Relaxed structures: In3GaTeSe3

In In3GaTeSe3, one Te atom in 6 (next to 3 In) was replaced by S, Br or Bi. All runs used one cell of 48 atoms, in which the atoms and the lattice relaxed.

In3GaTeSe3 (Cm), relaxed in r2SCAN+D3(BJ):
{"group": "Cm", "cell": {"a": 6.985, "b": 4.033, "c": 33.919, "beta": 93.94}, "sites": [["Ga", "2a", 0.2484, 0.5, 0.2451], ["Ga", "2a", 0.4985, 0, 0.4954], ["In", "2a", 0.0004, 0, 0.0015], ["In", "2a", 0.2227, 0.5, 0.168], ["In", "2a", 0.2236, 0, 0.6705], ["In", "2a", 0.2508, 0, 0.7525], ["In", "2a", 0.4727, 0, 0.418], ["In", "2a", 0.473, 0.5, 0.9192], ["Se", "2a", 0.0437, 0, 0.131], ["Se", "2a", 0.0966, 0.5, 0.7896], ["Se", "2a", 0.2937, 0.5, 0.381], ["Se", "2a", 0.2939, 0, 0.882], ["Se", "2a", 0.3421, 0.5, 0.5261], ["Se", "2a", 0.3461, 0, 0.0387], ["Te", "2a", 0.0418, 0.5, 0.6254], ["Te", "2a", 0.0943, 0, 0.2828]]}

In3GaTeSe3 (Cm), relaxed in rVV10:
{"group": "Cm", "cell": {"a": 7.157, "b": 4.132, "c": 33.541, "beta": 94.09}, "sites": [["Ga", "2a", 0.2488, 0.5, 0.2462], ["Ga", "2a", 0.4989, 0, 0.4968], ["In", "2a", 0.0009, 0, 0.0027], ["In", "2a", 0.2222, 0.5, 0.1666], ["In", "2a", 0.2231, 0, 0.6693], ["In", "2a", 0.2513, 0, 0.7538], ["In", "2a", 0.4722, 0, 0.4168], ["In", "2a", 0.4726, 0.5, 0.9179], ["Se", "2a", 0.0429, 0, 0.1287], ["Se", "2a", 0.0974, 0.5, 0.7919], ["Se", "2a", 0.2929, 0.5, 0.3788], ["Se", "2a", 0.2932, 0, 0.8798], ["Se", "2a", 0.3428, 0.5, 0.5284], ["Se", "2a", 0.347, 0, 0.0408], ["Te", "2a", 0.0411, 0.5, 0.6233], ["Te", "2a", 0.095, 0, 0.285]]}

S substituting for Te (next to 3 In) in In3GaTeSe3 (Cm), 1 in 6, relaxed in r2SCAN+D3(BJ):
48
Lattice="6.0182 -3.4746 0.0001 6.0182 3.4746 0 -2.0058 1.158 33.8057" pbc="T T T"
In -0.002 0 2.76
In 4.011 0.001 2.76
In 8.024 0 2.76
Se 4.011 -2.315 4.03
Se 2.004 1.158 4.03
Se 6.018 1.158 4.03
Se 4.012 2.316 7.129
Se 2.006 -1.158 7.194
Se 6.018 -1.158 7.194
In 10.03 1.134 8.439
In 2.027 1.17 8.439
In 5.997 1.17 8.439
In 10.031 1.058 11.218
In 2.093 1.208 11.218
In 5.932 1.208 11.218
S 4.013 2.316 12.398
Te 2.007 -1.158 12.715
Te 6.019 -1.158 12.715
Se 4.013 0.007 15.962
Se 8.031 -0.004 15.962
Se 6.013 3.471 15.962
Ga 2.006 -1.158 17.005
Ga 6.019 -1.158 17.005
Ga 4.013 2.316 17.012
In 2.006 -1.158 19.623
In 6.019 -1.158 19.623
In 4.012 2.316 19.629
Se 0.002 0.001 20.891
Se 4.012 -0.002 20.891
Se 8.023 0.001 20.891
Te 4.013 -2.317 24.214
Te 2.007 1.158 24.214
Te 6.019 1.158 24.214
Ga 0.001 0 25.499
Ga 4.013 0 25.499
Ga 8.025 0 25.499
In 0.001 0 28.107
In 4.013 0 28.107
In 8.025 0 28.107
Se 4.013 -2.317 29.372
Se 2.007 1.158 29.372
Se 6.019 1.158 29.372
Se 2.006 -1.158 32.513
Se 6.017 -1.158 32.513
Se 4.012 2.317 32.513
In 4.011 -2.316 33.78
In 2.006 1.159 33.78
In 6.018 1.158 33.78

S substituting for Te (next to 3 In) in In3GaTeSe3 (Cm), 1 in 6, relaxed in rVV10:
48
Lattice="6.1648 -3.5592 -0.0004 6.1648 3.5592 -0.0002 -2.0566 1.1874 33.4306" pbc="T T T"
In -0.001 0 2.774
In 4.109 0.001 2.774
In 8.22 0 2.774
Se 4.109 -2.371 4.061
Se 2.053 1.186 4.061
Se 6.165 1.186 4.06
Se 2.054 -1.186 7.037
Se 6.164 -1.186 7.037
Se 4.109 2.374 6.971
In 2.076 1.2 8.301
In 6.142 1.2 8.301
In 10.273 1.162 8.301
In 10.274 1.081 11.131
In 2.146 1.24 11.132
In 6.072 1.24 11.131
S 4.109 2.373 12.321
Te 2.054 -1.186 12.637
Te 6.164 -1.186 12.637
Se 4.11 0.008 15.704
Se 8.226 -0.004 15.704
Se 6.158 3.556 15.704
Ga 2.055 -1.186 16.771
Ga 6.165 -1.186 16.771
Ga 4.11 2.373 16.77
In 2.055 -1.186 19.443
In 6.165 -1.186 19.443
In 4.11 2.373 19.442
Se 0.001 0 20.729
Se 4.11 -0.001 20.728
Se 8.219 0 20.728
Te 4.109 -2.372 23.877
Te 2.054 1.187 23.877
Te 6.164 1.187 23.877
Ga -0.001 0.001 25.184
Ga 4.109 0.001 25.184
Ga 8.219 0.001 25.184
In -0.001 0.001 27.845
In 4.109 0.001 27.844
In 8.219 0.001 27.844
Se 4.109 -2.372 29.126
Se 2.054 1.187 29.126
Se 6.164 1.187 29.126
Se 2.052 -1.185 32.083
Se 6.162 -1.185 32.082
Se 4.108 2.374 32.083
In 4.107 -2.371 33.369
In 2.052 1.188 33.369
In 6.163 1.188 33.368

Br substituting for Te (next to 3 In) in In3GaTeSe3 (Cm), 1 in 6, relaxed in r2SCAN+D3(BJ):
48
Lattice="6.0333 -3.4833 0.0004 6.033 3.4828 0.0002 -2.0098 1.1604 33.822" pbc="T T T"
In -0.001 0.001 2.75
In 4.021 0 2.75
In 8.043 0 2.75
Se 4.021 -2.322 4.022
Se 2.01 1.162 4.022
Se 6.032 1.161 4.022
Se 6.035 -1.16 7.097
Se 4.022 2.322 7.119
Se 8.044 2.32 7.097
In 4.023 -2.319 8.348
In 2.009 1.159 8.348
In 6.036 1.159 8.35
In 4.019 -2.22 11.147
In 1.92 1.113 11.147
In 6.129 1.105 11.149
Br 4.025 2.32 12.572
Te 2.012 -1.157 12.803
Te 6.03 -1.164 12.803
Se 4.024 0.005 16.001
Se 8.052 -0.005 16
Se 6.03 3.478 16.001
Ga 2.013 -1.163 17.038
Ga 6.036 -1.162 17.038
Ga 4.024 2.321 17.045
In 2.013 -1.162 19.659
In 6.035 -1.162 19.66
In 4.024 2.321 19.665
Se 0.004 0 20.922
Se 4.024 -0.003 20.922
Se 8.044 0 20.923
Te 4.023 -2.323 24.248
Te 2.012 1.16 24.248
Te 6.034 1.16 24.249
Ga 0.001 0 25.528
Ga 4.023 -0.001 25.528
Ga 8.045 -0.001 25.529
In 0.001 0 28.136
In 4.022 -0.001 28.137
In 8.045 -0.001 28.137
Se 4.023 -2.322 29.398
Se 2.012 1.16 29.398
Se 6.034 1.16 29.398
Se 2.011 -1.162 32.527
Se 6.034 -1.161 32.527
Se 4.022 2.322 32.527
In 4.022 -2.322 33.784
In 2.011 1.161 33.784
In 6.033 1.161 33.785

Br substituting for Te (next to 3 In) in In3GaTeSe3 (Cm), 1 in 6, relaxed in rVV10:
48
Lattice="6.1748 -3.565 0.0021 6.1766 3.5681 0.0011 -2.0495 1.1833 33.5769" pbc="T T T"
In -0.001 0 2.76
In 4.116 0.002 2.762
In 8.234 0.003 2.762
Se 4.115 -2.376 4.056
Se 2.057 1.191 4.055
Se 6.174 1.192 4.056
Se 2.055 -1.185 6.959
Se 6.171 -1.186 6.96
Se 4.113 2.382 6.976
In 4.112 -2.375 8.232
In 2.055 1.192 8.231
In 6.172 1.193 8.228
In 4.13 -2.26 11.095
In 1.964 1.119 11.093
In 6.289 1.125 11.089
Br 4.126 2.374 12.503
Te 6.186 -1.187 12.782
Te 8.24 2.37 12.782
Se 4.125 0.002 15.833
Se 8.247 -0.006 15.834
Se 6.18 3.561 15.833
Ga 2.066 -1.193 16.901
Ga 6.183 -1.192 16.902
Ga 4.126 2.374 16.898
In 2.067 -1.193 19.575
In 6.184 -1.193 19.576
In 4.127 2.373 19.573
Se 0.009 -0.004 20.854
Se 4.125 -0.004 20.855
Se 8.242 -0.002 20.855
Te 4.123 -2.38 24.011
Te 2.065 1.186 24.01
Te 6.182 1.187 24.011
Ga 0.006 -0.004 25.315
Ga 4.124 -0.003 25.316
Ga 8.241 -0.002 25.318
In 0.006 -0.003 27.977
In 4.123 -0.002 27.978
In 8.24 -0.001 27.979
Se 4.122 -2.379 29.259
Se 2.064 1.186 29.258
Se 6.181 1.188 29.259
Se 2.064 -1.192 32.221
Se 6.182 -1.191 32.222
Se 4.123 2.376 32.22
In 4.123 -2.38 33.5
In 2.065 1.186 33.499
In 6.181 1.187 33.5

Bi substituting for Te (next to 3 In) in In3GaTeSe3 (Cm), 1 in 6, relaxed in r2SCAN+D3(BJ):
48
Lattice="6.021 -3.4762 -0.0002 6.0209 3.4761 -0.0001 -2.008 1.1593 34.1023" pbc="T T T"
In -0.002 0.001 2.72
In 4.012 0.001 2.72
In 8.027 0 2.719
Se 4.012 -2.316 3.987
Se 2.004 1.159 3.987
Se 6.021 1.159 3.986
Se 2.007 -1.159 7.138
Se 6.021 -1.159 7.138
Se 4.014 2.318 7.091
In 10.035 1.144 8.391
In 2.02 1.166 8.391
In 6.008 1.166 8.391
In 10.035 0.99 11.166
In 2.153 1.243 11.166
In 5.876 1.242 11.166
Te 2.008 -1.159 12.669
Te 6.021 -1.159 12.669
Bi 4.015 2.317 13.083
Se 0.002 0.001 16.221
Se 4.014 -0.002 16.221
Se 8.027 0.001 16.22
Ga 2.007 -1.159 17.269
Ga 6.021 -1.159 17.269
Ga 4.014 2.317 17.272
In 2.008 -1.159 19.887
In 6.022 -1.159 19.887
In 4.014 2.317 19.889
Se 0.001 0 21.151
Se 4.015 0 21.151
Se 8.028 0 21.151
Te 4.014 -2.317 24.477
Te 2.006 1.159 24.478
Te 6.02 1.159 24.478
Ga -0.001 0 25.764
Ga 4.013 0 25.763
Ga 8.027 0 25.761
In -0.001 0 28.371
In 4.013 0 28.371
In 8.027 0 28.369
Se 4.013 -2.318 29.632
Se 2.006 1.16 29.632
Se 6.021 1.159 29.632
Se 2.005 -1.157 32.768
Se 6.018 -1.158 32.768
Se 4.012 2.319 32.769
In 4.011 -2.316 34.037
In 2.004 1.16 34.037
In 6.019 1.16 34.036

Bi substituting for Te (next to 3 In) in In3GaTeSe3 (Cm), 1 in 6, relaxed in rVV10:
48
Lattice="6.1721 -3.5635 -0.0004 6.1721 3.5633 -0.0002 -2.0589 1.1887 33.7124" pbc="T T T"
In -0.001 0.001 2.733
In 4.113 0.001 2.733
In 8.229 0 2.733
Se 4.114 -2.374 4.014
Se 2.055 1.188 4.014
Se 6.173 1.187 4.013
Se 4.113 2.377 6.93
Se 2.055 -1.187 6.977
Se 6.17 -1.187 6.977
In 10.285 1.174 8.25
In 2.069 1.197 8.25
In 6.157 1.196 8.25
In 10.285 1.009 11.079
In 2.211 1.279 11.08
In 6.015 1.279 11.08
Te 2.056 -1.187 12.586
Te 6.17 -1.187 12.586
Bi 4.113 2.376 13.04
Se 4.115 0.004 15.956
Se 8.233 -0.002 15.956
Se 6.169 3.561 15.956
Ga 2.058 -1.188 17.017
Ga 6.172 -1.188 17.017
Ga 4.115 2.375 17.043
In 2.058 -1.188 19.692
In 6.173 -1.188 19.692
In 4.115 2.375 19.713
Se 0.004 0.001 20.98
Se 4.116 -0.004 20.98
Se 8.227 0.001 20.98
Te 4.114 -2.376 24.125
Te 2.057 1.188 24.125
Te 6.171 1.188 24.125
Ga -0.001 0 25.432
Ga 4.114 0 25.431
Ga 8.229 0 25.431
In 0 0 28.093
In 4.114 0 28.093
In 8.229 0 28.092
Se 4.114 -2.376 29.369
Se 2.057 1.188 29.369
Se 6.172 1.188 29.369
Se 2.055 -1.186 32.323
Se 6.17 -1.187 32.322
Se 4.113 2.377 32.324
In 4.112 -2.374 33.609
In 2.055 1.189 33.609
In 6.171 1.188 33.609
